Relaxed structures: Al4NAs3

Biaxial strain was applied to Al4NAs3 in the (010) plane. Positive strain is tensile. Indices refer to the conventional cell of the ordered crystal (Amm2). The atoms and the rest of the lattice relaxed, so that the only stress is the imposed one.

Al4NAs3 (Amm2), relaxed in r2SCAN-L (VASP):
{"group": "Amm2", "cell": {"a": 3.779, "b": 7.598, "c": 10.661}, "sites": [["Al", "2a", 0, 0, 0.5269], ["Al", "2a", 0, 0, 0.9993], ["Al", "4e", 0.5, 0.213, 0.734], ["As", "2b", 0.5, 0, 0.1312], ["As", "4d", 0, 0.2466, 0.3731], ["N", "2b", 0.5, 0, 0.6285]]}

Al4NAs3 (Amm2), relaxed in HSEsol (our DFT code):
{"group": "Amm2", "cell": {"a": 3.759, "b": 7.566, "c": 10.589}, "sites": [["Al", "2a", 0, 0, 0.5272], ["Al", "2a", 0, 0, 0.9996], ["Al", "4e", 0.5, 0.2126, 0.7337], ["As", "2b", 0.5, 0, 0.1319], ["As", "4d", 0, 0.2463, 0.373], ["N", "2b", 0.5, 0, 0.6278]]}

Al4NAs3 (Amm2), +1% biaxial strain in the (010) plane, relaxed in r2SCAN (our DFT code):
{"group": "Amm2", "cell": {"a": 3.821, "b": 7.562, "c": 10.769}, "sites": [["Al", "2a", 0, 0, 0.5271], ["Al", "2a", 0, 0, 0.9993], ["Al", "4e", 0.5, 0.2139, 0.7348], ["As", "2b", 0.5, 0, 0.1291], ["As", "4d", 0, 0.246, 0.3725], ["N", "2b", 0.5, 0, 0.6299]]}

Al4NAs3 (Amm2), +1% biaxial strain in the (010) plane, relaxed in PBEsol (our DFT code):
{"group": "Amm2", "cell": {"a": 3.801, "b": 7.57, "c": 10.745}, "sites": [["Al", "2a", 0, 0, 0.5306], ["Al", "2a", 0, 0, 0.9974], ["Al", "4e", 0.5, 0.2128, 0.7341], ["As", "2b", 0.5, 0, 0.1299], ["As", "4d", 0, 0.2433, 0.3726], ["N", "2b", 0.5, 0, 0.6288]]}

Al4NAs3 (Amm2), +1% biaxial strain in the (010) plane, relaxed in r2SCAN-L (VASP):
{"group": "Amm2", "cell": {"a": 3.817, "b": 7.555, "c": 10.767}, "sites": [["Al", "2a", 0, 0, 0.5272], ["Al", "2a", 0, 0, 0.9992], ["Al", "4e", 0.5, 0.2138, 0.7348], ["As", "2b", 0.5, 0, 0.1291], ["As", "4d", 0, 0.2461, 0.3725], ["N", "2b", 0.5, 0, 0.6298]]}

Al4NAs3 (Amm2), +1% biaxial strain in the (010) plane, relaxed in HSE06 (our DFT code):
{"group": "Amm2", "cell": {"a": 3.822, "b": 7.562, "c": 10.76}, "sites": [["Al", "2a", 0, 0, 0.5272], ["Al", "2a", 0, 0, 0.9995], ["Al", "4e", 0.5, 0.2133, 0.7347], ["As", "2b", 0.5, 0, 0.1294], ["As", "4d", 0, 0.2462, 0.3725], ["N", "2b", 0.5, 0, 0.6295]]}

Al4NAs3 (Amm2), +2% biaxial strain in the (010) plane, relaxed in r2SCAN (our DFT code):
{"group": "Amm2", "cell": {"a": 3.859, "b": 7.523, "c": 10.876}, "sites": [["Al", "2a", 0, 0, 0.527], ["Al", "2a", 0, 0, 0.9993], ["Al", "4e", 0.5, 0.2145, 0.7355], ["As", "2b", 0.5, 0, 0.1274], ["As", "4d", 0, 0.2458, 0.3721], ["N", "2b", 0.5, 0, 0.6311]]}

Al4NAs3 (Amm2), +2% biaxial strain in the (010) plane, relaxed in PBEsol (our DFT code):
{"group": "Amm2", "cell": {"a": 3.839, "b": 7.525, "c": 10.851}, "sites": [["Al", "2a", 0, 0, 0.5309], ["Al", "2a", 0, 0, 0.9974], ["Al", "4e", 0.5, 0.2136, 0.735], ["As", "2b", 0.5, 0, 0.1278], ["As", "4d", 0, 0.2428, 0.372], ["N", "2b", 0.5, 0, 0.63]]}

Al4NAs3 (Amm2), +2% biaxial strain in the (010) plane, relaxed in r2SCAN-L (VASP):
{"group": "Amm2", "cell": {"a": 3.855, "b": 7.516, "c": 10.874}, "sites": [["Al", "2a", 0, 0, 0.527], ["Al", "2a", 0, 0, 0.9993], ["Al", "4e", 0.5, 0.2144, 0.7356], ["As", "2b", 0.5, 0, 0.1274], ["As", "4d", 0, 0.2459, 0.372], ["N", "2b", 0.5, 0, 0.6311]]}

Al4NAs3 (Amm2), +2% biaxial strain in the (010) plane, relaxed in HSE06 (our DFT code):
{"group": "Amm2", "cell": {"a": 3.86, "b": 7.523, "c": 10.867}, "sites": [["Al", "2a", 0, 0, 0.5274], ["Al", "2a", 0, 0, 0.9995], ["Al", "4e", 0.5, 0.2138, 0.7354], ["As", "2b", 0.5, 0, 0.1277], ["As", "4d", 0, 0.2459, 0.372], ["N", "2b", 0.5, 0, 0.6307]]}

Al4NAs3 (Amm2), +3% biaxial strain in the (010) plane, relaxed in r2SCAN (our DFT code):
{"group": "Amm2", "cell": {"a": 3.897, "b": 7.488, "c": 10.982}, "sites": [["Al", "2a", 0, 0, 0.5269], ["Al", "2a", 0, 0, 0.9995], ["Al", "4e", 0.5, 0.2149, 0.7361], ["As", "2b", 0.5, 0, 0.126], ["As", "4d", 0, 0.2456, 0.3716], ["N", "2b", 0.5, 0, 0.6323]]}

Al4NAs3 (Amm2), +3% biaxial strain in the (010) plane, relaxed in PBEsol (our DFT code):
{"group": "Amm2", "cell": {"a": 3.876, "b": 7.482, "c": 10.958}, "sites": [["Al", "2a", 0, 0, 0.5309], ["Al", "2a", 0, 0, 0.9977], ["Al", "4e", 0.5, 0.2142, 0.7357], ["As", "2b", 0.5, 0, 0.126], ["As", "4d", 0, 0.2426, 0.3714], ["N", "2b", 0.5, 0, 0.6311]]}

Al4NAs3 (Amm2), +3% biaxial strain in the (010) plane, relaxed in r2SCAN-L (VASP):
{"group": "Amm2", "cell": {"a": 3.892, "b": 7.481, "c": 10.98}, "sites": [["Al", "2a", 0, 0, 0.5266], ["Al", "2a", 0, 0, 0.9997], ["Al", "4e", 0.5, 0.2147, 0.7362], ["As", "2b", 0.5, 0, 0.1261], ["As", "4d", 0, 0.2459, 0.3715], ["N", "2b", 0.5, 0, 0.6322]]}

Al4NAs3 (Amm2), +3% biaxial strain in the (010) plane, relaxed in HSE06 (our DFT code):
{"group": "Amm2", "cell": {"a": 3.898, "b": 7.488, "c": 10.973}, "sites": [["Al", "2a", 0, 0, 0.5273], ["Al", "2a", 0, 0, 0.9996], ["Al", "4e", 0.5, 0.2142, 0.7359], ["As", "2b", 0.5, 0, 0.1262], ["As", "4d", 0, 0.2457, 0.3716], ["N", "2b", 0.5, 0, 0.6319]]}

Al4NAs3 (Amm2), +3% biaxial strain in the (010) plane, relaxed in HSEsol (our DFT code):
{"group": "Amm2", "cell": {"a": 3.872, "b": 7.445, "c": 10.907}, "sites": [["Al", "2a", 0, 0, 0.5281], ["Al", "2a", 0, 0, 0.9993], ["Al", "4e", 0.5, 0.2144, 0.7359], ["As", "2b", 0.5, 0, 0.1262], ["As", "4d", 0, 0.2449, 0.3715], ["N", "2b", 0.5, 0, 0.6315]]}

Al4NAs3 (Amm2), +3% biaxial strain in the (010) plane, other dimensions held, relaxed in r2SCAN (our DFT code):
{"group": "Amm2", "cell": {"a": 3.897, "b": 7.604, "c": 10.982}, "sites": [["Al", "2a", 0, 0, 0.5257], ["Al", "2a", 0, 0, 0.9998], ["Al", "4e", 0.5, 0.2142, 0.7354], ["As", "2b", 0.5, 0, 0.1273], ["As", "4d", 0, 0.2474, 0.3721], ["N", "2b", 0.5, 0, 0.6321]]}

Al4NAs3 (Amm2), +3% biaxial strain in the (010) plane, other dimensions held, relaxed in PBEsol (our DFT code):
{"group": "Amm2", "cell": {"a": 3.876, "b": 7.62, "c": 10.958}, "sites": [["Al", "2a", 0, 0, 0.5291], ["Al", "2a", 0, 0, 0.9983], ["Al", "4e", 0.5, 0.2132, 0.7348], ["As", "2b", 0.5, 0, 0.1281], ["As", "4d", 0, 0.2452, 0.3721], ["N", "2b", 0.5, 0, 0.6308]]}

Al4NAs3 (Amm2), +3% biaxial strain in the (010) plane, other dimensions held, relaxed in r2SCAN-L (VASP):
{"group": "Amm2", "cell": {"a": 3.892, "b": 7.598, "c": 10.98}, "sites": [["Al", "2a", 0, 0, 0.5256], ["Al", "2a", 0, 0, 0.9998], ["Al", "4e", 0.5, 0.2141, 0.7356], ["As", "2b", 0.5, 0, 0.1273], ["As", "4d", 0, 0.2476, 0.372], ["N", "2b", 0.5, 0, 0.6321]]}

Al4NAs3 (Amm2), +3% biaxial strain in the (010) plane, other dimensions held, relaxed in HSE06 (our DFT code):
{"group": "Amm2", "cell": {"a": 3.898, "b": 7.604, "c": 10.973}, "sites": [["Al", "2a", 0, 0, 0], ["Al", "2a", 0, 0, 0.526], ["Al", "4e", 0.5, 0.2135, 0.7353], ["As", "2b", 0.5, 0, 0.1276], ["As", "4d", 0, 0.2475, 0.3721], ["N", "2b", 0.5, 0, 0.6317]]}
